Computed properties of YFe2Ga2C (P4/mmm)

The starting structure is a calculated one from the Alexandria database (agm004749022).

r2SCAN: meta-GGA DFT (our DFT code), gave the structure
HSE06: hybrid DFT (our DFT code), relaxed for itself
PBEsol: plane-wave DFT (our DFT code), relaxed for itself
PET-OMat-S: machine-learned potential, relaxed for itself

Computing times, on virtual CPUs of a shared AMD EPYC server
Method | k-points | One run
r2SCAN (our DFT code) | 9×9×6 | 34 s on 1 CPU
r2SCAN (GPAW) | 9×9×6 | not given
PBEsol (our DFT code) | 9×9×6 | 29 s on 1 CPU
r2SCAN (our DFT code, second run) | 9×9×6 | 25 s on 1 CPU
HSE06 (our DFT code) | 7×7×5 | 47 s on 2 CPUs
PET-OMat-S | n/a | under 1 s on 1 CPU
PBEsol+DMFT (w2dynamics) | 12×12×8 | not given
One run is the wall time to compute the 6-atom cell from scratch, at fixed geometry with those k-points, plus any analysis of its bands, orbitals and charges, which differs between methods. DMFT's k-points and times are for primitive cells, which can have fewer atoms, and one run covers its bands and all the iterations of its loop.

The properties listed below are for a state with no moment on Fe. The formation energy's elemental references include diamond-cubic C. HSE06 tends to make a metal's bands too wide and its moments too large, so a GGA is often nearer to measurement. The density of states is a broadened average over interpolated bands, and can be 20% or more from the value at the Fermi level itself.

Formation energy (eV/atom): r2SCAN gives −0.233, HSE06 gives 0.032, PBEsol gives −0.429, PET-OMat-S gives −0.361
Volume per atom (Å³): r2SCAN gives 13.43, HSE06 gives 13.32, PBEsol gives 13.19, PET-OMat-S gives 13.68
Bulk modulus (GPa): HSE06 gives 168, PBEsol gives 170, PET-OMat-S gives 150
Density of states at E_F (states/eV per atom): r2SCAN gives 0.50, HSE06 gives 0.27, PBEsol gives 0.61
Shear modulus (GPa): HSE06 gives 120, PBEsol gives 116, PET-OMat-S gives 105
Debye temperature from elasticity (K): HSE06 gives 563, PBEsol gives 552, PET-OMat-S gives 529
Highest phonon at Γ (cm⁻¹): r2SCAN gives 530, HSE06 gives 555, PBEsol gives 554, PET-OMat-S gives 524

It has no band gap in r2SCAN. It has none in HSE06 either. Dynamical mean-field theory (PBEsol+DMFT in w2dynamics; U = 6.6 eV and J = 0.82 eV on Fe d) describes the paramagnet at 600 K. Such results depend on U and J. The paramagnet is a Fermi liquid. It has a mass enhancement of 1.4 and no large unscreened d moment.

At 0 K, r2SCAN finds no imaginary vibration at the zone centre.

data_YFe2Ga2C
_symmetry_space_group_name_H-M 'P4/mmm'
_symmetry_Int_Tables_number 123
_cell_length_a 3.828
_cell_length_b 3.828
_cell_length_c 5.5
_cell_angle_alpha 90
_cell_angle_beta 90
_cell_angle_gamma 90
loop_
_atom_site_label
_atom_site_fract_x
_atom_site_fract_y
_atom_site_fract_z
C1 0 0 0.5
Fe1 0 0.5 0.5
Ga1 0.5 0.5 0.2278
Y1 0 0 0